Computed properties of Li2PbGa (P4/mmm)

Li2PbGa was modelled from Li2PbSn (Pmm2; itself made from MgPb by substitution) by replacing Sn by Ga.

PBE: plane-wave DFT (VASP), gave the structure
PET-OMAD-S: machine-learned potential, relaxed for itself
SCAN: meta-GGA DFT (VASP), relaxed for itself
PBE+D3: plane-wave DFT (GPAW), relaxed for itself

Computing times, on virtual CPUs of a shared server
Method | k-points | One run
PBE (VASP) | 10×7×7 | not given
PBE+D3 (GPAW) | 10×7×7 | 32 s on 2 CPUs
SCAN (VASP) | 10×7×7 | not given
PET-OMAD-S | n/a | under 1 s on 1 CPU
One run is the wall time to compute the 4-atom cell from scratch, at fixed geometry with those k-points, plus any analysis of its bands, orbitals and charges, which differs between methods.

A machine-learned potential finds that this structure, once disturbed, distorts and gains at least 12 meV per atom. The density of states is a broadened average over interpolated bands, and can be 20% or more from the value at the Fermi level itself. The Fermi velocity is from interpolated bands, which at times puts it 10 to 20% too low. A review of the runs doubts the density of states and mean Fermi velocity, as the k-mesh, or the interpolation on it, may be too coarse.

The crystal is tetragonal, P4/mmm (No. 123), with a = 4.845 Å, c = 3.313 Å. Its sites are Li 2e (0, 1/2, 1/2); Ga 1a (0, 0, 0); Pb 1c (1/2, 1/2, 0).

Formation energy (eV/atom): PBE gives −0.238, PET-OMAD-S gives −0.244, PBE+D3 gives −0.288
Volume per atom (Å³): PBE gives 19.45, PET-OMAD-S gives 18.50, SCAN gives 18.50, PBE+D3 gives 18.54
Bulk modulus (GPa): PET-OMAD-S gives 34
Density of states at E_F (states/eV per atom): PBE gives 0.31, SCAN gives 0.27, PBE+D3 gives 0.29
Highest phonon at Γ (cm⁻¹): PBE gives 340, PET-OMAD-S gives 346
Mean Fermi velocity (10⁵ m/s): PBE gives 9.3, SCAN gives 10.4, PBE+D3 gives 9.6

It has no band gap in PBE, and the states at the Fermi level are mainly Ga p and Pb p. Local-orbital PBE in the program CP2K has no result, as it failed a test of convergence.

At 0 K, PBE finds it unstable, with imaginary vibration at the zone centre (down to 46i cm⁻¹).